Relaxed structures: Ga4AlAs5

In Ga4AlAs5, one Ga atom in 12 (site 2 of 2) was replaced by Ge or Sn. All runs used one cell of 30 atoms, in which the atoms and the lattice relaxed.

Ga4AlAs5 (Cm), relaxed in r2SCAN (VASP):
{"group": "Cm", "cell": {"a": 6.943, "b": 20.05, "c": 4.009, "beta": 125.25}, "sites": [["Al", "2a", 0.4989, 0.5, 0.9987], ["As", "2a", 0.2503, 0.5, 0.2501], ["As", "4b", 0.2495, 0.0999, 0.2494], ["As", "4b", 0.2505, 0.3001, 0.2508], ["Ga", "4b", 0.0006, 0.2002, 0.0009], ["Ga", "4b", 0.4997, 0.1001, 0.9995]]}

Ga4AlAs5 (Cm), relaxed in PBEsol (GPAW):
{"group": "Cm", "cell": {"a": 6.965, "b": 20.114, "c": 4.022, "beta": 125.24}, "sites": [["Al", "2a", 0.4991, 0.5, 0.999], ["As", "2a", 0.2511, 0.5, 0.2511], ["As", "4b", 0.2494, 0.0998, 0.2495], ["As", "4b", 0.2503, 0.3, 0.2503], ["Ga", "4b", 0.0003, 0.2, 0.0003], ["Ga", "4b", 0.4998, 0.1, 0.9999]]}

Ge substituting for Ga (site 2 of 2) in Ga4AlAs5 (Cm), 1 in 12, relaxed in r2SCAN (VASP):
30
Lattice="-4.0401 -0.0004 5.7028 8.0355 -0.0004 5.6711 2.0201 10.0651 -2.8521" pbc="T T T"
As 2.011 8.058 -1.436
Ga 0.012 4.027 0.014
Ga 0.014 8.053 0.005
Ga 4.027 8.061 -0.019
As -0.005 2.01 1.422
As -0.006 6.041 1.422
As 3.991 6.039 1.402
As 4.015 10.063 1.416
Ga -2.017 2.011 2.849
Ga 2.005 2.009 2.84
Ge 6.045 6.035 2.842
Ga -2.004 6.037 2.861
Ga 1.998 6.037 2.855
As -2.025 0.001 4.279
As 6.026 0.012 4.258
As -2.03 4.022 4.275
As 1.996 4.021 4.264
As 6.021 3.979 4.284
As 1.998 8.057 4.259
As 6.023 8.097 4.272
Al -0.014 0.003 5.688
Al 4.013 0.012 5.659
Ga -0.014 4.013 5.69
Ga 3.997 4.008 5.685
Ga 4 8.069 5.68
As -0.027 2.009 7.114
As 4.006 2 7.103
As 4.048 6.04 7.073
Ga 1.994 2.003 8.513
Al 3.999 0.005 11.367

Ge substituting for Ga (site 2 of 2) in Ga4AlAs5 (Cm), 1 in 12, relaxed in PBEsol (GPAW):
30
Lattice="-4.0441 0 5.7188 8.0579 -0.0009 5.6974 2.0213 10.098 -2.8599" pbc="T T T"
As 2.017 8.088 -1.436
Ga 0.015 4.043 0.01
Ga 0.012 8.077 0.005
Ga 4.037 8.094 -0.01
As -0.003 2.016 1.419
As -0.006 6.06 1.427
As 4.012 6.06 1.413
Ga 2.011 2.014 2.847
Ga -2.013 2.019 2.857
Ga -2.008 6.059 2.877
Ga 2.004 6.059 2.868
Ge 6.051 6.055 2.857
As -2.028 0 4.29
As 2.004 0.002 4.29
As 6.047 0.011 4.279
As -2.023 4.036 4.29
As 2.004 4.033 4.275
As 6.037 4.009 4.297
As 2.001 8.089 4.271
As 6.035 8.106 4.286
Al -4.04 0.004 5.713
Al -0.013 0.004 5.705
Al 4.027 0.007 5.682
Ga -0.004 4.024 5.713
Ga 4.003 4.021 5.708
Ga 4.001 8.093 5.708
As -0.019 2.011 7.135
As 4.03 2.003 7.126
As 4.046 6.057 7.117
Ga 2.008 2.011 8.54

Sn substituting for Ga (site 2 of 2) in Ga4AlAs5 (Cm), 1 in 12, relaxed in r2SCAN (VASP):
30
Lattice="-4.0654 -0.002 5.7428 8.0667 -0.0009 5.6975 2.0337 10.1192 -2.8742" pbc="T T T"
As 2.011 8.113 -1.46
Ga 4.035 8.132 -0.05
Ga 0.044 4.029 0.042
Ga 0.039 8.117 0.036
As 3.912 6.071 1.323
As -0.003 2.009 1.442
As -0.007 6.073 1.427
Sn 6.063 6.062 2.841
Ga -2.025 2.02 2.869
Ga 2.018 2.011 2.856
Ga -1.986 6.071 2.891
Ga 1.984 6.069 2.871
As -2.038 0.016 4.327
As 1.997 -0.002 4.298
As 6.041 0.002 4.292
As -2.05 4.037 4.292
As 1.998 4.039 4.278
As 1.998 8.103 4.275
As 6.058 8.228 4.344
As 6.056 3.904 4.364
Al -0.016 0.008 5.729
Al 4.021 0.046 5.69
Ga -0.027 4.008 5.699
Ga 4 4.002 5.709
Ga 4.002 8.133 5.706
As 4.145 6.069 7.048
As -0.035 2.018 7.158
As 4.012 2.019 7.154
Ga 1.99 1.974 8.561
Al 4.004 0.008 11.434

Sn substituting for Ga (site 2 of 2) in Ga4AlAs5 (Cm), 1 in 12, relaxed in PBEsol (GPAW):
30
Lattice="-4.0744 -0.0009 5.757 8.0859 -0.0001 5.7124 2.0379 10.145 -2.8795" pbc="T T T"
As 2.019 8.136 -1.462
Ga 0.044 4.043 0.039
Ga 0.042 8.136 0.034
Ga 4.047 8.155 -0.045
As 3.929 6.088 1.333
As -0.001 2.013 1.441
As -0.008 6.09 1.431
Ga -2.025 2.023 2.873
Ga 2.022 2.016 2.865
Ga -1.992 6.088 2.905
Ga 1.989 6.087 2.883
Sn 6.073 6.08 2.851
As -2.042 0.015 4.336
As 2.001 0 4.313
As 6.059 0.005 4.306
As -2.054 4.046 4.303
As 2 4.049 4.29
As 2.001 8.129 4.285
As 6.07 3.926 4.368
As 6.072 8.24 4.352
Al -0.017 0.01 5.743
Al 4.031 0.042 5.702
Ga -0.027 4.019 5.716
Ga 4.004 4.015 5.727
Ga 4.007 8.156 5.725
Al -4.068 0.009 5.751
As 4.143 6.086 7.08
As -0.037 2.021 7.175
As 4.026 2.019 7.17
Ga 1.996 1.982 8.578
